Crystal record: TaNbAs2O10 (P4mm)

TaNbAs2O10 was derived from NbPO5 (P4/n) by replacing P by As, then replacing 50% of the Nb by Ta in an ordered pattern.

Method
We optimised the atoms and lattice with plane-wave PBE in GPAW, keeping the symmetry. We then ran the hybrid r2SCANh (VASP) and r2SCAN (VASP) on the result. For comparison we relaxed it with the machine-learned potential SevenNet-0.

Computing times, on virtual CPUs of a shared server
Method | k-points | One run
PBE (GPAW) | 4×4×6 | 4.3 min on 2 CPUs
r2SCAN (VASP) | 4×4×6 | not given
r2SCANh (VASP) | 2×2×3 | not given
SevenNet-0 | n/a | under 1 s on 1 CPU
One run is the wall time to compute the 14-atom cell from scratch, at fixed geometry with those k-points, plus any analysis of its bands, orbitals and charges, which differs between methods.

The r2SCANh k-mesh misses a band edge, which was reached by a step of 0.13 eV along the PBE bands.

Properties
Property | Method and value
Band gap (eV) | PBE gives 3.26, r2SCANh gives 4.69, r2SCAN gives 3.73
Formation energy (eV/atom) | PBE gives −1.919, SevenNet-0 gives −1.962
Volume per atom (Å³) | PBE gives 13.39, SevenNet-0 gives 13.51
Bulk modulus (GPa) | SevenNet-0 gives 105
Harmonic-mean electron mass (m_e) | r2SCAN gives 0.491
Shear modulus (GPa) | SevenNet-0 gives 51

In PBE the gap is indirect; the valence edge is mainly O p. Local-orbital LDA in the program SIESTA disagrees on the harmonic-mean electron mass, giving 0.746 m_e.

Stability
At 0 K, PBE finds it unstable, with imaginary vibration at the zone centre (down to 56i cm⁻¹).

Structure
The crystal is tetragonal, P4mm (No. 99), with a = 6.794 Å, c = 4.061 Å. Its sites are O 1b (1/2, 1/2, 0.774), 1a (0, 0, 0.219), 4e (0, 0.292, 0.737), 4f (0.206, 1/2, 0.261); As 2c (0, 1/2, 0.501); Ta 1b (1/2, 1/2, 0.229); Nb 1a (0, 0, 0.784). Ta has 6 O at 1.85 to 2.21 Å; Nb has 6 O at 1.77 to 2.29 Å; As has 4 O at 1.71 Å.